Relaxed structures: K2TaNbO6

The crystal structure of K2TaNbO6 was changed from Cm to P4/mmm or Fm-3m. The composition was held, and the atoms and the lattice relaxed within each structure's symmetry.

K2TaNbO6 (Cm), relaxed in BEEF-vdW (VASP):
{"group": "Cm", "cell": {"a": 5.77, "b": 5.751, "c": 8.121, "beta": 90.23}, "sites": [["K", "2a", 0.4859, 0.5, 0.5075], ["K", "2a", 0.4867, 0.5, 0.007], ["Nb", "2a", 0.0043, 0.5, 0.251], ["O", "2a", 0.471, 0, 0.0163], ["O", "2a", 0.4711, 0, 0.5166], ["O", "4b", 0.2166, 0.2536, 0.2637], ["O", "4b", 0.2207, 0.2523, 0.7644], ["Ta", "2a", 0.4935, 0, 0.7519]]}

K2TaNbO6 (P4/mmm), relaxed in r2SCAN (our DFT code):
{"group": "P4/mmm", "cell": {"a": 3.993, "c": 7.987}, "sites": [["K", "2h", 0.5, 0.5, 0.2508], ["Nb", "1b", 0, 0, 0.5], ["O", "2e", 0, 0.5, 0.5], ["O", "2f", 0, 0.5, 0], ["O", "2g", 0, 0, 0.2498], ["Ta", "1a", 0, 0, 0]]}

K2TaNbO6 (Fm-3m), relaxed in BEEF-vdW (VASP):
{"group": "Fm-3m", "cell": {"a": 8.075}, "sites": [["K", "8c", 0.25, 0.25, 0.25], ["Nb", "4a", 0, 0, 0], ["O", "24e", 0, 0, 0.25], ["Ta", "4b", 0, 0, 0.5]]}

K2TaNbO6 (Fm-3m), relaxed in LDA (Quantum ESPRESSO):
{"group": "Fm-3m", "cell": {"a": 7.889}, "sites": [["K", "8c", 0.25, 0.25, 0.25], ["Nb", "4a", 0, 0, 0], ["O", "24e", 0, 0, 0.2505], ["Ta", "4b", 0, 0, 0.5]]}
